Relaxed structures: Sc2ZnAl2

In Sc2ZnAl2, one Al atom in 16 was replaced by Ga or Sn. All runs used one cell of 40 atoms, in which the atoms and the lattice relaxed.

Sc2ZnAl2 (P4/mbm), relaxed in HSE06:
{"group": "P4/mbm", "cell": {"a": 6.606, "c": 4.408}, "sites": [["Al", "4h", 0.1381, 0.6381, 0.5], ["Sc", "4g", 0.1664, 0.3336, 0], ["Zn", "2b", 0, 0, 0.5]]}

Ga substituting for Al in Sc2ZnAl2 (P4/mbm), 1 in 16, relaxed in r2SCAN:
{"group": "Imm2", "cell": {"a": 9.295, "b": 17.599, "c": 9.283}, "sites": [["Al", "2a", 0, 0, 0.6382], ["Al", "2b", 0, 0.5, 0.3626], ["Al", "2b", 0, 0.5, 0.6402], ["Al", "4c", 0.1375, 0.5, 0.9984], ["Al", "4c", 0.1391, 0, 0.9963], ["Al", "4d", 0, 0.2496, 0.637], ["Al", "4d", 0, 0.2499, 0.3597], ["Al", "8e", 0.1384, 0.2498, 0.0027], ["Ga", "2a", 0, 0, 0.364], ["Sc", "4d", 0, 0.1228, 0.1682], ["Sc", "4d", 0, 0.1254, 0.8334], ["Sc", "4d", 0, 0.374, 0.8337], ["Sc", "4d", 0, 0.3757, 0.1664], ["Sc", "8e", 0.1664, 0.1245, 0.4986], ["Sc", "8e", 0.1664, 0.375, 0.5007], ["Zn", "4c", 0.2481, 0, 0.249], ["Zn", "4c", 0.2492, 0.5, 0.2478], ["Zn", "8e", 0.2486, 0.2516, 0.7517]]}

Ga substituting for Al in Sc2ZnAl2 (P4/mbm), 1 in 16, relaxed in PBEsol:
{"group": "Imm2", "cell": {"a": 9.244, "b": 17.448, "c": 9.233}, "sites": [["Al", "2a", 0, 0, 0.6381], ["Al", "2b", 0, 0.5, 0.3624], ["Al", "2b", 0, 0.5, 0.6405], ["Al", "4c", 0.1378, 0.5, 0.9984], ["Al", "4c", 0.1392, 0, 0.9968], ["Al", "4d", 0, 0.2496, 0.6371], ["Al", "4d", 0, 0.25, 0.3596], ["Al", "8e", 0.1386, 0.2498, 0.0027], ["Ga", "2a", 0, 0, 0.3636], ["Sc", "4d", 0, 0.1229, 0.1683], ["Sc", "4d", 0, 0.1253, 0.8334], ["Sc", "4d", 0, 0.374, 0.8337], ["Sc", "4d", 0, 0.3757, 0.1664], ["Sc", "8e", 0.1663, 0.1245, 0.4984], ["Sc", "8e", 0.1664, 0.375, 0.5007], ["Zn", "4c", 0.248, 0, 0.2492], ["Zn", "4c", 0.2493, 0.5, 0.2479], ["Zn", "8e", 0.2486, 0.2513, 0.7517]]}

Ga substituting for Al in Sc2ZnAl2 (P4/mbm), 1 in 16, relaxed in HSE06:
{"group": "Imm2", "cell": {"a": 9.348, "b": 17.598, "c": 9.338}, "sites": [["Al", "2a", 0, 0, 0.6376], ["Al", "2b", 0, 0.5, 0.3625], ["Al", "2b", 0, 0.5, 0.6391], ["Al", "4c", 0.1372, 0.5, 0.9992], ["Al", "4c", 0.1386, 0, 0.9973], ["Al", "4d", 0, 0.2497, 0.6371], ["Al", "4d", 0, 0.2499, 0.3607], ["Al", "8e", 0.138, 0.2499, 0.0018], ["Ga", "2a", 0, 0, 0.3634], ["Sc", "4d", 0, 0.1233, 0.1679], ["Sc", "4d", 0, 0.1252, 0.8335], ["Sc", "4d", 0, 0.3743, 0.8337], ["Sc", "4d", 0, 0.3755, 0.1663], ["Sc", "8e", 0.1663, 0.1245, 0.4989], ["Sc", "8e", 0.1663, 0.375, 0.5007], ["Zn", "4c", 0.2487, 0, 0.2494], ["Zn", "4c", 0.2496, 0.5, 0.2485], ["Zn", "8e", 0.2491, 0.2517, 0.7511]]}

Sn substituting for Al in Sc2ZnAl2 (P4/mbm), 1 in 16, relaxed in r2SCAN:
{"group": "Imm2", "cell": {"a": 9.334, "b": 17.654, "c": 9.321}, "sites": [["Al", "2a", 0, 0, 0.6475], ["Al", "2b", 0, 0.5, 0.3576], ["Al", "2b", 0, 0.5, 0.6319], ["Al", "4c", 0.1376, 0.5, 0.0032], ["Al", "4c", 0.1386, 0, 0.9987], ["Al", "4d", 0, 0.2496, 0.3639], ["Al", "4d", 0, 0.2511, 0.6408], ["Al", "8e", 0.1383, 0.2502, 0.9972], ["Sc", "4d", 0, 0.126, 0.8344], ["Sc", "4d", 0, 0.1277, 0.1639], ["Sc", "4d", 0, 0.3737, 0.1663], ["Sc", "4d", 0, 0.3765, 0.8335], ["Sc", "8e", 0.1667, 0.3748, 0.4986], ["Sc", "8e", 0.1679, 0.1261, 0.5055], ["Sn", "2a", 0, 0, 0.3596], ["Zn", "4c", 0.2395, 0.5, 0.7469], ["Zn", "4c", 0.2496, 0.5, 0.2503], ["Zn", "8e", 0.2481, 0.2488, 0.2486]]}

Sn substituting for Al in Sc2ZnAl2 (P4/mbm), 1 in 16, relaxed in PBEsol:
{"group": "Imm2", "cell": {"a": 9.282, "b": 17.503, "c": 9.27}, "sites": [["Al", "2a", 0, 0, 0.368], ["Al", "2a", 0, 0, 0.6427], ["Al", "2b", 0, 0.5, 0.3526], ["Al", "4c", 0.1379, 0, 0.9969], ["Al", "4c", 0.1387, 0.5, 0.0007], ["Al", "4d", 0, 0.2489, 0.3591], ["Al", "4d", 0, 0.2503, 0.6363], ["Al", "8e", 0.1385, 0.2497, 0.0028], ["Sc", "4d", 0, 0.1235, 0.1665], ["Sc", "4d", 0, 0.1263, 0.8338], ["Sc", "4d", 0, 0.3723, 0.836], ["Sc", "4d", 0, 0.3741, 0.1656], ["Sc", "8e", 0.1667, 0.1252, 0.5015], ["Sc", "8e", 0.1677, 0.374, 0.4948], ["Sn", "2b", 0, 0.5, 0.6405], ["Zn", "4c", 0.2397, 0, 0.2528], ["Zn", "4c", 0.2498, 0, 0.7494], ["Zn", "8e", 0.2481, 0.2511, 0.7515]]}

Sn substituting for Al in Sc2ZnAl2 (P4/mbm), 1 in 16, relaxed in HSE06:
{"group": "Imm2", "cell": {"a": 9.382, "b": 17.654, "c": 9.371}, "sites": [["Al", "2a", 0, 0, 0.6464], ["Al", "2b", 0, 0.5, 0.3585], ["Al", "2b", 0, 0.5, 0.6321], ["Al", "4c", 0.1372, 0.5, 0.0029], ["Al", "4c", 0.1383, 0, 0.9986], ["Al", "4d", 0, 0.2496, 0.364], ["Al", "4d", 0, 0.251, 0.64], ["Al", "8e", 0.1379, 0.2502, 0.9978], ["Sc", "4d", 0, 0.1259, 0.8343], ["Sc", "4d", 0, 0.1276, 0.1638], ["Sc", "4d", 0, 0.3739, 0.1661], ["Sc", "4d", 0, 0.3762, 0.8336], ["Sc", "8e", 0.1666, 0.3748, 0.4989], ["Sc", "8e", 0.168, 0.126, 0.505], ["Sn", "2a", 0, 0, 0.3596], ["Zn", "4c", 0.2403, 0.5, 0.747], ["Zn", "4c", 0.2495, 0.5, 0.2501], ["Zn", "8e", 0.2485, 0.2485, 0.249]]}
